Relaxed structures from a DFT study of Zn on B's site in BAs (F-43m)

They can include metastable forms, forms that only their symmetry keeps from distorting, and reference structures, such as a clean host or a free molecule. Many lattices were held, and may come from another functional.

A supercell with the defect (32 As, 31 B and 1 Zn atoms, charge -1), relaxed in r2SCAN:
64
Lattice="0 9.573 0 -9.573 0 0 0 0 9.573" pbc="T T T"
B -4.786 0.001 -0.001
Zn 0.001 0.001 -0.001
B -7.146 2.427 0.018
B -4.786 4.787 -0.001
B 0.001 4.787 -0.001
B -2.425 7.148 0.018
As -3.586 1.193 1.194
As -5.965 3.608 1.192
As -1.194 3.584 1.194
As -8.38 5.987 1.194
As -3.61 5.963 1.192
As -5.989 8.379 1.194
As -8.272 1.301 1.303
As -1.303 8.27 1.303
B -7.146 0.019 2.425
B -9.554 2.427 2.425
B -4.783 2.392 2.39
B -7.181 4.79 2.39
B -2.39 4.784 2.39
B -0.018 7.148 2.425
B -4.789 7.183 2.39
B -2.425 9.555 2.425
As -5.965 1.19 3.61
As -1.194 1.193 3.586
As -8.383 3.608 3.61
As -3.588 3.586 3.588
As -5.987 5.985 3.588
As -1.192 5.963 3.61
As -8.38 8.379 3.586
As -3.61 8.381 3.61
B -4.786 0.001 4.786
B 0.001 0.001 4.786
B -7.181 2.392 4.789
B -2.39 2.392 4.783
B -4.786 4.787 4.786
B 0.001 4.787 4.786
B -7.181 7.183 4.783
B -2.39 7.183 4.789
As -8.38 1.193 5.989
As -3.61 1.19 5.965
As -5.987 3.586 5.987
As -1.192 3.608 5.965
As -8.383 5.963 5.965
As -3.588 5.985 5.987
As -5.965 8.381 5.965
As -1.194 8.379 5.989
B -2.425 0.019 7.146
B -0.018 2.427 7.146
B -9.554 7.148 7.146
B -7.146 9.555 7.146
B -4.789 2.392 7.181
B -7.181 4.784 7.181
B -2.39 4.79 7.181
B -4.783 7.183 7.181
As -1.303 1.301 8.272
As -8.272 8.27 8.272
As -5.989 1.193 8.38
As -8.38 3.584 8.38
As -3.61 3.608 8.383
As -5.965 5.963 8.383
As -1.194 5.987 8.38
As -3.586 8.379 8.38
B -2.425 2.427 9.554
B -7.146 7.148 9.554

A supercell with the defect (108 As, 107 B and 1 Zn atoms, charge -1), relaxed in r2SCAN:
216
Lattice="0 14.3596 0 -14.3596 0 0 0 0 14.3596" pbc="T T T"
B -9.572 0 0
B -4.787 0 0
Zn 0 0 0
B -11.928 2.432 0.019
B -7.18 2.394 0
B -9.554 4.805 0.003
B 0 4.788 0
B -11.965 7.18 0
B -7.179 7.18 0
B -2.394 7.18 0
B -4.805 9.555 0.003
B 0 9.572 0
B -2.432 11.928 0.019
B -7.179 11.966 0
As -8.376 1.197 1.198
As -3.586 1.194 1.194
As -10.741 3.619 1.195
As -5.984 3.592 1.197
As -1.194 3.586 1.194
As -13.162 5.983 1.198
As -8.368 5.991 1.197
As -3.592 5.984 1.197
As -10.768 8.375 1.197
As -5.991 8.368 1.197
As -1.197 8.376 1.197
As -3.619 10.741 1.195
As -13.166 10.773 1.194
As -8.375 10.767 1.197
As -10.773 13.165 1.194
As -5.984 13.162 1.197
As -13.052 1.307 1.309
As -1.308 13.051 1.308
B -11.926 0.02 2.433
B -7.179 0 2.394
B -14.34 2.433 2.433
B -9.566 2.398 2.398
B -4.785 2.39 2.39
B -11.962 4.793 2.398
B -7.178 4.789 2.394
B -2.39 4.785 2.39
B -9.571 7.181 2.394
B -4.788 7.179 2.394
B 0 7.18 2.394
B -11.969 9.575 2.39
B -7.181 9.572 2.394
B -2.397 9.567 2.397
B -0.019 11.928 2.432
B -9.574 11.97 2.39
B -4.793 11.962 2.397
B -2.432 14.341 2.432
As -10.74 1.195 3.62
As -5.984 1.196 3.592
As -1.194 1.194 3.586
As -13.165 3.619 3.62
As -8.373 3.592 3.593
As -3.587 3.587 3.587
As -10.767 5.987 3.593
As -5.982 5.982 3.591
As -1.197 5.984 3.592
As -13.163 8.375 3.592
As -8.377 8.377 3.591
As -3.592 8.373 3.592
As -1.195 10.741 3.619
As -10.772 10.772 3.587
As -5.987 10.767 3.592
As -13.166 13.166 3.586
As -8.375 13.163 3.592
As -3.619 13.165 3.619
B -9.554 0.003 4.805
B 0 0 4.787
B -11.962 2.398 4.794
B -7.178 2.395 4.788
B -2.39 2.39 4.785
B -14.357 4.806 4.805
B -9.572 4.788 4.788
B -4.785 4.785 4.785
B -11.965 7.181 4.788
B -7.179 7.18 4.786
B -2.394 7.179 4.788
B -9.574 9.575 4.785
B -4.787 9.573 4.787
B -0.003 9.555 4.805
B -11.969 11.97 4.785
B -7.181 11.965 4.788
B -2.397 11.962 4.793
B -4.805 14.357 4.805
As -13.162 1.197 5.984
As -8.368 1.197 5.992
As -3.592 1.196 5.984
As -10.767 3.592 5.988
As -5.982 3.591 5.982
As -1.197 3.592 5.984
As -13.163 5.991 5.992
As -8.376 5.983 5.984
As -3.591 5.982 5.982
As -10.769 8.377 5.982
As -5.984 8.376 5.984
As -1.197 8.368 5.991
As -13.163 10.767 5.984
As -8.377 10.769 5.982
As -3.592 10.767 5.987
As -10.768 13.163 5.984
As -5.991 13.163 5.991
As -1.197 13.162 5.984
B -11.965 0 7.18
B -7.179 0 7.18
B -2.394 0 7.179
B -9.571 2.395 7.181
B -4.788 2.395 7.178
B 0 2.394 7.18
B -11.965 4.788 7.181
B -7.18 4.787 7.18
B -2.394 4.789 7.178
B -9.573 7.18 7.18
B -4.786 7.18 7.179
B 0 7.18 7.18
B -11.965 9.572 7.178
B -7.179 9.573 7.179
B -2.394 9.572 7.181
B -9.571 11.965 7.178
B -4.788 11.965 7.181
B 0 11.966 7.179
As -10.768 1.196 8.376
As -5.992 1.197 8.368
As -1.198 1.197 8.376
As -13.164 3.592 8.376
As -8.378 3.59 8.378
As -3.593 3.592 8.373
As -10.769 5.982 8.378
As -5.984 5.983 8.376
As -1.197 5.991 8.368
As -13.163 8.368 8.368
As -8.376 8.376 8.376
As -3.591 8.377 8.377
As -10.767 10.767 8.373
As -5.982 10.769 8.377
As -1.197 10.767 8.375
As -13.162 13.162 8.376
As -8.368 13.163 8.368
As -3.592 13.163 8.375
B -4.805 0.003 9.554
B 0 0 9.572
B -11.97 2.39 9.575
B -7.181 2.395 9.571
B -2.398 2.398 9.566
B -9.575 4.785 9.575
B -4.788 4.788 9.572
B -0.003 4.805 9.554
B -11.965 7.178 9.571
B -7.18 7.18 9.573
B -2.394 7.181 9.571
B -14.357 9.554 9.554
B -9.572 9.572 9.572
B -4.785 9.575 9.574
B -11.962 11.962 9.566
B -7.178 11.965 9.571
B -2.39 11.97 9.574
B -9.554 14.356 9.554
As -3.62 1.195 10.74
As -1.195 3.619 10.741
As -13.165 10.74 10.74
As -10.741 13.164 10.741
As -13.167 1.193 10.774
As -8.376 1.196 10.768
As -10.773 3.587 10.773
As -5.988 3.592 10.767
As -13.164 5.984 10.768
As -8.378 5.982 10.769
As -3.593 5.987 10.767
As -10.767 8.372 10.767
As -5.982 8.377 10.769
As -1.197 8.375 10.768
As -8.373 10.767 10.767
As -3.587 10.772 10.772
As -5.984 13.163 10.768
As -1.194 13.165 10.774
B -2.433 0.02 11.926
B -0.019 2.432 11.928
B -14.34 11.927 11.926
B -11.928 14.34 11.928
B -7.18 0 11.965
B -9.575 2.39 11.97
B -4.793 2.398 11.962
B -11.97 4.785 11.97
B -7.181 4.788 11.965
B -2.398 4.793 11.962
B -9.571 7.178 11.965
B -4.788 7.181 11.965
B 0 7.18 11.965
B -11.962 9.566 11.962
B -7.178 9.572 11.965
B -2.39 9.575 11.969
B -9.566 11.962 11.962
B -4.785 11.97 11.969
As -1.309 1.307 13.052
As -13.052 13.051 13.052
As -10.774 1.193 13.167
As -5.984 1.197 13.162
As -13.167 3.586 13.167
As -8.376 3.592 13.164
As -3.62 3.619 13.165
As -10.768 5.984 13.164
As -5.992 5.991 13.163
As -1.198 5.983 13.162
As -13.162 8.376 13.162
As -8.368 8.368 13.163
As -3.592 8.375 13.163
As -10.74 10.74 13.165
As -5.984 10.767 13.163
As -1.194 10.773 13.166
As -8.376 13.162 13.162
As -3.586 13.166 13.166
B -2.433 2.433 14.34
B -11.926 11.927 14.34
B -4.805 4.806 14.357
B -9.554 9.554 14.357

A supercell with the defect (32 As, 31 B and 1 Zn atoms, charge -1), relaxed in HSE06 with r2SCAN's correction to the forces for the k-mesh:
64
Lattice="0 9.5368 0 -9.5368 0 0 0 0 9.5368" pbc="T T T"
B -7.117 2.42 0.016
B -2.418 7.119 0.016
As -3.573 1.188 1.19
As -5.942 3.595 1.188
As -1.19 3.571 1.19
As -3.597 5.94 1.188
As -8.348 5.964 1.19
As -5.966 8.346 1.19
As -8.234 1.303 1.305
As -1.305 8.232 1.305
B -7.117 0.018 2.418
B -9.519 2.42 2.418
B -4.765 2.383 2.381
B -7.153 4.772 2.381
B -2.381 4.767 2.381
B -0.015 7.119 2.418
B -4.77 7.156 2.381
B -2.418 9.521 2.418
As -5.942 1.186 3.597
As -1.19 1.188 3.573
As -8.351 3.595 3.597
As -3.575 3.573 3.575
As -1.188 5.94 3.597
As -5.964 5.962 3.575
As -8.348 8.346 3.573
As -3.597 8.349 3.597
B -9.536 0.001 4.767
B -4.768 0.001 4.768
B -7.153 2.383 4.77
B -2.381 2.383 4.765
B -9.535 4.769 4.768
B -4.767 4.77 4.767
B -7.153 7.155 4.765
B -2.381 7.156 4.77
As -3.597 1.186 5.942
As -1.188 3.595 5.942
As -8.351 5.94 5.942
As -5.942 8.349 5.942
As -8.348 1.188 5.966
As -5.964 3.573 5.964
As -3.575 5.962 5.964
As -1.19 8.346 5.966
B -2.418 0.018 7.117
B -0.016 2.42 7.117
B -9.519 7.119 7.117
B -7.117 9.521 7.117
B -4.77 2.383 7.153
B -7.153 4.767 7.153
B -2.381 4.772 7.153
B -4.765 7.155 7.153
As -1.305 1.303 8.234
As -8.234 8.232 8.234
As -5.966 1.188 8.348
As -8.348 3.571 8.348
As -1.19 5.964 8.348
As -3.573 8.346 8.348
As -3.597 3.595 8.351
As -5.942 5.94 8.351
Zn -9.536 0.001 9.536
B -4.767 0.001 9.536
B -2.418 2.42 9.519
B -9.536 4.769 9.536
B -4.768 4.769 9.535
B -7.117 7.119 9.519

A supercell with the defect (32 As, 31 B and 1 Zn atoms, charge -1), relaxed in PBEsol with r2SCAN's correction to the forces for the k-mesh:
64
Lattice="0 9.5552 0 -9.5552 0 0 0 0 9.5552" pbc="T T T"
Zn 0 0.001 0
B -7.132 2.423 0.015
B -4.777 4.779 -0.001
B -2.421 7.134 0.015
As -3.579 1.191 1.192
As -5.954 3.601 1.19
As -1.192 3.577 1.193
As -8.365 5.976 1.192
As -3.603 5.952 1.19
As -5.978 8.363 1.193
As -8.254 1.301 1.303
As -1.304 8.252 1.304
B -7.132 0.017 2.421
B -9.538 2.423 2.421
B -4.774 2.387 2.386
B -7.168 4.781 2.386
B -2.386 4.776 2.386
B -0.015 7.134 2.421
B -4.779 7.17 2.386
B -2.421 9.54 2.421
As -5.954 1.188 3.603
As -1.192 1.191 3.579
As -8.367 3.601 3.603
As -3.581 3.58 3.581
As -5.976 5.974 3.581
As -1.19 5.952 3.603
As -8.365 8.363 3.579
As -3.603 8.365 3.603
B -4.777 0.001 4.777
B 0.001 0.001 4.777
B -7.168 2.388 4.779
B -2.386 2.387 4.774
B -4.777 4.779 4.777
B 0.001 4.779 4.777
B -7.168 7.169 4.774
B -2.386 7.17 4.779
As -8.365 1.191 5.978
As -3.603 1.188 5.954
As -5.976 3.58 5.976
As -1.19 3.601 5.954
As -8.367 5.952 5.954
As -3.581 5.974 5.976
As -5.954 8.365 5.954
As -1.192 8.363 5.978
B -2.421 0.017 7.132
B -0.015 2.423 7.132
B -9.538 7.134 7.132
B -7.132 9.54 7.132
B -4.779 2.388 7.168
B -7.168 4.776 7.168
B -2.386 4.781 7.168
B -4.774 7.169 7.168
As -1.303 1.301 8.254
As -8.254 8.253 8.254
As -5.978 1.191 8.365
As -8.365 3.577 8.365
As -3.603 3.601 8.367
As -5.954 5.952 8.367
As -1.192 5.976 8.365
As -3.579 8.363 8.365
B -2.421 2.423 9.538
B -7.132 7.134 9.538
B -4.777 0.001 9.554
B 0.001 4.778 9.554
